Crystal record: ScInV2O8 (P-3m1)

The starting structure is that of ScTlMo2O8 (P-3m1), with Mo replaced by V, and Tl replaced by In.

VASP relaxed the atoms and the lattice in PBE+U, with PBE PAW potentials (O, Sc_sv, V_pv, In_d), a 520 eV cutoff, Gaussian smearing of 0.05 eV, U = 3.25 eV on V d and 5×5×4 k-points along the computed cell's own vectors. r2SCAN was run once at that geometry, with no U, from the same starting spins. The spins are collinear and spin–orbit coupling is left out, so no moment has an orbital part. An atom's moment is the part within a sphere round it, so the atoms' moments needn't add up to the cell's.

Computing times, on virtual CPUs of a shared Intel Xeon server
Method | k-points | Work | Runs | Total CPU time
PBE+U (VASP) | 5×5×4 | 1 cell of 12 atoms, relaxed | 5 | 60 min
r2SCAN (VASP) | 5×5×4 | 1 cell of 12 atoms, fixed geometry | 1 | 12 min
A total includes any relaxation, mostly from another method's geometry, and further runs for band edges, spin states, other properties or references, whose cells and meshes can differ.

The PBE+U formation energy is against the pure elements, each relaxed by the same method but with no U on V. It includes the fitted corrections of Wang et al. (2021) that the Materials Project uses: −0.687 eV for each O and −1.700 eV for each V. In a test on known compounds, such values lay typically 0.05 eV per atom from measured enthalpies, and over 0.18 in one case of ten. It doesn't show whether the crystal is stable against other compounds.

Property | Method and value
Net spin moment of the 12-atom cell | PBE+U gives 0.00 μB, r2SCAN gives 0.00 μB
Formation energy | PBE+U gives −2.555 eV/atom
Volume | PBE+U gives 14.30 Å³ per atom

In PBE+U the state given has no atom with a moment of 0.1 μB or more, and a gap at the computed k-points. Its spins started with sizes of 3 μB on V. The crystal was first relaxed from a start with parallel spins, and two other patterns of signs were then tried at that geometry. Both ended with much the same moments as the first. An order that wasn't tried may lie lower. The relaxation kept the symmetry of the atoms and their starting spins. Any distortions of under 0.02 Å were then averaged out.

The crystal is trigonal, P-3m1 (No. 164), with a = 5.751 Å, c = 5.991 Å. These and the sites are of the conventional cell, and the computed one has 12 atoms.

Element | Site | Position | Spin moment in PBE+U (μB) | Spin moment in r2SCAN (μB)
O | 6i | 0.3181, 0.1590, 0.2364 | 0.00 | 0.00
O | 2d | 1/3, 2/3, 0.4123 | 0.00 | 0.00
Sc | 1a | 0, 0, 0 | 0.00 | 0.00
V | 2d | 2/3, 1/3, 0.3162 | 0.00 | 0.00
In | 1b | 0, 0, 1/2 | 0.00 | 0.00